Relaxed structures: Pb4SnSeTe4

Films of Pb4SnSeTe4 with (110) faces were cut to different thicknesses. Each has the bulk's composition, and bare surfaces. The in-plane lattice was held at the bulk's, and all atoms relaxed.

The (110) surface of Pb4SnSeTe4 (I4mm), 6.4 Å film, relaxed in HSE06:
20
Lattice="16.4784 0.0214 0 -1.2619 6.3029 0 0 0 16.1757" pbc="T T F"
Te 6.329 1.267 6.461
Te 12.724 2.547 6.459
Te 2.555 3.789 6.533
Te 8.967 5.073 6.455
Se 0.122 0.025 6.694
Sn 2.966 0.594 6.727
Pb 9.446 1.891 6.7
Pb 15.843 3.172 6.702
Pb 5.681 4.415 6.715
Pb 12.081 5.696 6.707
Sn 2.335 3.745 9.449
Pb 6.311 1.264 9.461
Pb 12.712 2.545 9.469
Se -0.508 3.176 9.482
Pb 8.815 5.043 9.476
Pb 15.212 6.323 9.474
Te 3.186 0.638 9.643
Te 9.598 1.922 9.721
Te 5.698 4.419 9.715
Te 12.093 5.699 9.717

The (110) surface of Pb4SnSeTe4 (I4mm), 6.4 Å film, relaxed in PBEsol:
20
Lattice="16.1782 0.0001 0 -1.247 6.2283 0 0 0 16.1757" pbc="T T F"
Te 6.136 1.228 6.437
Te 12.438 2.49 6.426
Te 8.767 4.994 6.433
Te 2.484 3.736 6.502
Se 0.051 0.01 6.657
Pb 9.298 1.862 6.731
Pb -0.624 3.114 6.732
Pb 5.614 4.363 6.735
Pb 11.941 5.63 6.738
Sn 2.996 0.6 6.752
Pb 0 0 9.443
Pb 6.238 1.249 9.441
Pb 12.564 2.515 9.437
Sn 2.372 3.714 9.424
Pb 8.675 4.976 9.445
Se -0.572 3.124 9.519
Te 3.108 0.622 9.673
Te 9.39 1.88 9.742
Te 5.512 4.343 9.738
Te 11.815 5.604 9.75

The (110) surface of Pb4SnSeTe4 (I4mm), 6.4 Å film, relaxed in r2SCAN:
20
Lattice="16.5149 0.0211 0 -1.2648 6.3175 0 0 0 16.1757" pbc="T T F"
Te 8.991 5.085 6.446
Te 6.349 1.271 6.454
Te 12.756 2.554 6.453
Te 2.561 3.798 6.534
Se 0.124 0.025 6.699
Sn 2.964 0.593 6.72
Pb 9.466 1.895 6.698
Pb 15.876 3.179 6.69
Pb 5.691 4.425 6.713
Pb 12.106 5.709 6.703
Pb 6.323 1.266 9.463
Pb 12.739 2.55 9.472
Se -0.508 3.184 9.477
Sn 2.331 3.752 9.455
Pb 8.833 5.054 9.478
Pb 15.244 6.337 9.485
Te 3.193 0.639 9.642
Te 9.623 1.927 9.729
Te 5.717 4.43 9.722
Te 12.123 5.713 9.722

The (110) surface of Pb4SnSeTe4 (I4mm), 9.5 Å film, relaxed in HSE06:
30
Lattice="16.4784 0.0214 0 -1.2619 6.3029 0 0 0 19.3515" pbc="T T F"
Te 8.998 5.079 6.445
Te 6.393 1.28 6.46
Pb 9.369 1.876 6.548
Te 12.805 2.564 6.452
Te 2.559 3.79 6.521
Pb 11.969 5.674 6.548
Sn 2.84 0.569 6.627
Pb 5.552 4.389 6.555
Se 0.186 0.037 6.67
Pb 15.795 3.162 6.751
Pb 0.046 0.009 9.676
Te 3.23 0.647 9.676
Pb 6.368 1.275 9.676
Te 9.632 1.928 9.676
Pb 12.759 2.554 9.676
Se -0.482 3.181 9.676
Sn 2.473 3.773 9.676
Te 5.71 4.421 9.676
Pb 8.872 5.054 9.676
Te 12.123 5.705 9.676
Pb 15.795 3.162 12.601
Se 0.186 0.037 12.681
Sn 2.84 0.569 12.724
Pb 9.369 1.876 12.803
Te 2.559 3.79 12.831
Pb 5.552 4.389 12.796
Pb 11.969 5.674 12.803
Te 6.393 1.28 12.891
Te 12.805 2.564 12.899
Te 8.998 5.079 12.906

The (110) surface of Pb4SnSeTe4 (I4mm), 9.5 Å film, relaxed in PBEsol:
30
Lattice="16.1782 0.0001 0 -1.247 6.2283 0 0 0 19.3515" pbc="T T F"
Te 6.192 1.24 6.49
Te 12.502 2.503 6.476
Te 8.801 5.001 6.476
Pb 9.233 1.849 6.579
Te 2.49 3.738 6.55
Pb 5.54 4.348 6.575
Pb 11.855 5.612 6.577
Se 0.112 0.022 6.685
Sn 2.85 0.571 6.652
Pb 15.531 3.109 6.77
Pb 0.028 0.006 9.676
Te 3.15 0.631 9.676
Pb 6.262 1.254 9.676
Te 9.435 1.889 9.676
Pb 12.561 2.515 9.676
Se -0.52 3.135 9.676
Sn 2.431 3.726 9.676
Te 5.554 4.351 9.676
Pb 8.695 4.98 9.676
Te 11.853 5.612 9.676
Pb 15.531 3.109 12.582
Se 0.112 0.022 12.666
Sn 2.85 0.571 12.7
Pb 9.233 1.849 12.773
Te 2.49 3.738 12.801
Pb 5.54 4.348 12.776
Pb 11.855 5.612 12.774
Te 6.192 1.24 12.862
Te 12.502 2.503 12.875
Te 8.801 5.001 12.876

The (110) surface of Pb4SnSeTe4 (I4mm), 9.5 Å film, relaxed in r2SCAN:
30
Lattice="16.5149 0.0211 0 -1.2648 6.3175 0 0 0 19.3515" pbc="T T F"
Te 12.837 2.57 6.444
Te 9.018 5.091 6.437
Te 6.413 1.284 6.453
Pb 9.393 1.881 6.541
Te 2.564 3.799 6.516
Pb 5.565 4.4 6.546
Pb 12 5.688 6.541
Sn 2.839 0.568 6.621
Se 0.183 0.037 6.669
Pb 15.831 3.17 6.748
Pb 0.04 0.008 9.676
Te 3.233 0.647 9.676
Pb 6.379 1.277 9.676
Te 9.653 1.933 9.676
Pb 12.788 2.56 9.676
Se -0.484 3.188 9.676
Sn 2.478 3.782 9.676
Te 5.721 4.431 9.676
Pb 8.889 5.065 9.676
Te 12.151 5.718 9.676
Pb 15.831 3.17 12.604
Se 0.183 0.037 12.683
Sn 2.839 0.568 12.731
Pb 9.393 1.881 12.81
Te 2.564 3.799 12.836
Pb 5.565 4.4 12.805
Pb 12 5.688 12.811
Te 6.413 1.284 12.899
Te 12.837 2.57 12.908
Te 9.018 5.091 12.915

The (110) surface of Pb4SnSeTe4 (I4mm), 12.7 Å film, relaxed in HSE06:
40
Lattice="16.4784 0.0214 0 -1.2619 6.3029 0 0 0 22.5272" pbc="T T F"
Te 6.353 1.272 6.341
Te 12.75 2.553 6.348
Te 8.973 5.074 6.339
Te 2.547 3.788 6.441
Pb 9.423 1.887 6.536
Sn 2.911 0.583 6.633
Pb 5.64 4.407 6.561
Pb 12.032 5.687 6.552
Se 0.14 0.028 6.679
Pb 15.827 3.169 6.708
Pb 6.32 1.265 9.41
Pb 12.721 2.547 9.434
Sn 2.374 3.753 9.425
Pb 8.821 5.044 9.441
Pb 0.01 0.002 9.519
Se -0.493 3.179 9.534
Te 3.202 0.641 9.585
Te 9.607 1.923 9.601
Te 5.696 4.418 9.602
Te 12.094 5.699 9.602
Te 6.327 1.267 12.925
Te 12.725 2.548 12.925
Te 2.571 3.792 12.942
Te 8.976 5.075 12.926
Se 0.138 0.028 12.993
Pb -0.621 3.153 13.008
Sn 3.005 0.602 13.102
Pb 9.452 1.892 13.086
Pb 5.689 4.417 13.117
Pb 12.09 5.698 13.093
Se -0.491 3.179 15.848
Pb 15.196 6.32 15.819
Sn 2.28 3.734 15.894
Pb 6.271 1.256 15.966
Pb 12.663 2.535 15.975
Pb 8.793 5.038 15.991
Te 3.178 0.636 16.086
Te 9.604 1.923 16.188
Te 5.722 4.423 16.186
Te 12.119 5.704 16.179

The (110) surface of Pb4SnSeTe4 (I4mm), 12.7 Å film, relaxed in PBEsol:
40
Lattice="16.1782 0.0001 0 -1.247 6.2283 0 0 0 22.5272" pbc="T T F"
Te 6.134 1.228 6.393
Te 12.455 2.494 6.384
Te 8.77 4.995 6.387
Te 2.472 3.734 6.49
Pb 9.296 1.861 6.613
Pb 5.606 4.361 6.62
Pb 11.949 5.631 6.635
Se 0.06 0.012 6.728
Sn 2.97 0.595 6.715
Pb -0.624 3.114 6.807
Pb 6.241 1.25 9.473
Pb 12.56 2.515 9.486
Sn 2.384 3.716 9.495
Pb 8.666 4.974 9.478
Pb 0.004 0.001 9.592
Se -0.565 3.126 9.649
Te 3.117 0.624 9.683
Te 9.396 1.881 9.671
Te 5.507 4.341 9.672
Te 11.806 5.603 9.683
Te 12.429 2.488 12.844
Te 2.494 3.738 12.845
Se 0.058 0.012 12.878
Te 6.13 1.227 12.855
Pb -0.62 3.115 12.935
Te 8.773 4.995 12.857
Sn 3.008 0.602 13.033
Pb 9.289 1.86 13.049
Pb 11.937 5.629 13.042
Pb 5.618 4.364 13.054
Pb -0.001 0 15.72
Se -0.564 3.126 15.8
Sn 2.346 3.709 15.812
Pb 6.229 1.247 15.907
Pb 12.572 2.517 15.892
Pb 8.672 4.975 15.914
Te 3.096 0.62 16.037
Te 9.394 1.881 16.141
Te 5.51 4.342 16.134
Te 11.832 5.608 16.144

The (110) surface of Pb4SnSeTe4 (I4mm), 12.7 Å film, relaxed in r2SCAN:
40
Lattice="16.5149 0.0211 0 -1.2648 6.3175 0 0 0 22.5272" pbc="T T F"
Te 6.37 1.275 6.327
Te 12.783 2.559 6.338
Te 8.996 5.086 6.329
Te 2.551 3.796 6.434
Pb 9.447 1.891 6.526
Pb 12.066 5.701 6.545
Sn 2.908 0.582 6.625
Pb 5.653 4.417 6.554
Se 0.137 0.027 6.687
Pb 15.861 3.175 6.71
Pb 6.331 1.268 9.409
Pb 12.749 2.552 9.437
Sn 2.378 3.762 9.427
Pb 8.839 5.055 9.444
Pb 0.008 0.002 9.542
Se -0.493 3.187 9.546
Te 3.207 0.642 9.585
Te 9.628 1.928 9.602
Te 5.709 4.428 9.607
Te 12.122 5.712 9.607
Te 6.341 1.27 12.921
Te 12.755 2.554 12.92
Te 2.575 3.801 12.942
Te 8.996 5.086 12.925
Se 0.14 0.028 12.981
Pb -0.625 3.16 12.986
Sn 3.011 0.603 13.1
Pb 9.471 1.896 13.083
Pb 5.699 4.426 13.119
Pb 12.117 5.711 13.09
Se -0.495 3.186 15.84
Pb 15.228 6.334 15.818
Sn 2.276 3.741 15.902
Pb 6.286 1.258 15.973
Pb 12.699 2.542 15.982
Pb 8.814 5.05 16.001
Te 3.184 0.637 16.094
Te 9.628 1.928 16.198
Te 5.738 4.434 16.2
Te 12.151 5.718 16.189
